Monoclinic LaLuCu2O5 from first principles

LaLuCu2O5 was derived from La2Cu2O5 (C2/m) by replacing 50% of the La by Lu in an ordered pattern.

We optimised the atoms and lattice with plane-wave r2SCAN in VASP, keeping the symmetry. We then ran the hybrid HSE06 (VASP) on the result. For comparison we relaxed it with PBEsol (GPAW) and the machine-learned potential MACE-MPA-0.

Computing times, on virtual CPUs of a shared Intel Xeon server
Method | k-points | One run
r2SCAN (VASP) | 9×9×7 | not given
r2SCAN (GPAW) | 9×9×7 | 27 min on 8 CPUs
PBEsol (GPAW) | 9×9×7 | 8.9 min on 8 CPUs
HSE06 (VASP) | 8×8×6 | not given
MACE-MPA-0 | n/a | under 1 s on 1 CPU
PBEsol+DMFT (w2dynamics) | 10×8×10 | not given
One run is the wall time to compute the 9-atom cell from scratch, at fixed geometry with those k-points, plus any analysis of its bands, orbitals and charges, which differs between methods. HSE06 (VASP) takes its exact exchange from every second k-point along each axis. DMFT's k-points and times are for primitive cells, which can have fewer atoms, and one run covers its bands and all the iterations of its loop.

HSE06 tends to make a metal's bands too wide and its moments too large, so a GGA is often nearer to measurement. The density of states is a broadened average over interpolated bands, and can be 20% or more from the value at the Fermi level itself.

The crystal is monoclinic (Cm). Its primitive cell in extended XYZ format, in Å:
9
Lattice="6.3447 -1.9748 -0.1344 6.3447 1.9748 -0.1344 -1.7765 0 4.6662" pbc="T T T"
O 12.684 0 -0.261
O 1.452 0 2.709
O 9.67 0 1.929
O 4.769 0 0.721
O 5.963 0 3.475
Cu -0.195 0 3.643
Cu 11.052 0 0.676
Lu 3.636 0 3.088
La 7.31 0 1.341

Method | Formation energy (eV/atom) | Volume per atom (Å³) | Bulk modulus (GPa) | Density of states within 0.4 eV of E_F (states/eV per atom)
r2SCAN | −2.393 | 12.89 | n/a | 0.23
HSE06 | n/a | n/a | n/a | 0.17
PBEsol | −2.154 | 12.74 | n/a | 0.24
MACE-MPA-0 | −2.316 | 13.10 | 121 | n/a

It has no band gap in r2SCAN, and the states at the Fermi level are mainly Cu d and O p. It has none in HSE06 either. Dynamical mean-field theory (PBEsol+DMFT in w2dynamics; U = 9.4 eV and J = 0.98 eV on Cu d; a static U of 8 eV on O p; no 4f states) describes the paramagnet at 600 K. Such results depend on U and J, and some true Mott insulators stay metals. The paramagnet is a metal whose quasiparticles are damped, so its mass enhancement is rough. It has a mass enhancement of 1.9 and no large unscreened d moment. These are doubtful, since the loop parted the Cu sites' d counts by 0.6 electrons, which may be an artefact of its fixed density.

At 0 K, MACE-MPA-0 finds it unstable, with imaginary vibration in a supercell of 72 atoms (down to 26i cm⁻¹).